Relaxed structures: Co2NiCu

Films of Co2NiCu with (100) faces were cut to different thicknesses. Each has the bulk's composition, and bare surfaces. The in-plane lattice was held at the bulk's, and all atoms relaxed.

The (100) surface of Co2NiCu (I-4m2), 3.5 Å film, spin-polarized, relaxed in PBEsol:
8
Lattice="3.5105 0 0 0 6.8949 0 0 0 14.7553" pbc="T T F"
Cu 1.755 3.508 6.208
Ni 0 1.5 6.513
Co 0 5.393 6.672
Co 1.755 6.836 6.887
Co 0 3.389 7.868
Co 1.755 1.945 8.083
Ni 1.755 4.948 8.243
Cu 0 0.06 8.547

The (100) surface of Co2NiCu (I-4m2), 5.3 Å film, spin-polarized, relaxed in PBEsol:
12
Lattice="3.5105 0 0 0 6.8949 0 0 0 16.5105" pbc="T T F"
Cu 1.755 3.454 6.483
Co 0 5.226 6.537
Ni 0 1.693 6.566
Co 1.755 6.861 6.55
Co 1.755 1.735 8.255
Co 0 3.455 8.255
Ni 1.755 5.164 8.255
Cu 0 6.891 8.255
Ni 0 1.693 9.944
Cu 1.755 3.454 10.027
Co 0 5.226 9.974
Co 1.755 6.861 9.96

The (100) surface of Co2NiCu (I-4m2), 7.0 Å film, spin-polarized, relaxed in PBEsol:
16
Lattice="3.5105 0 0 0 6.8949 0 0 0 18.2658" pbc="T T F"
Cu 1.755 3.464 6.445
Ni 0 1.653 6.559
Co 0 5.255 6.568
Co 1.755 6.853 6.589
Co 1.755 1.728 8.188
Co 0 3.456 8.168
Ni 1.755 5.175 8.254
Cu 0 6.891 8.326
Cu 1.755 3.444 9.94
Ni 0 1.727 10.012
Co 1.755 0.008 10.098
Co 0 5.175 10.078
Co 1.755 1.807 11.698
Co 0 3.405 11.677
Ni 1.755 5.101 11.707
Cu 0 0.017 11.821
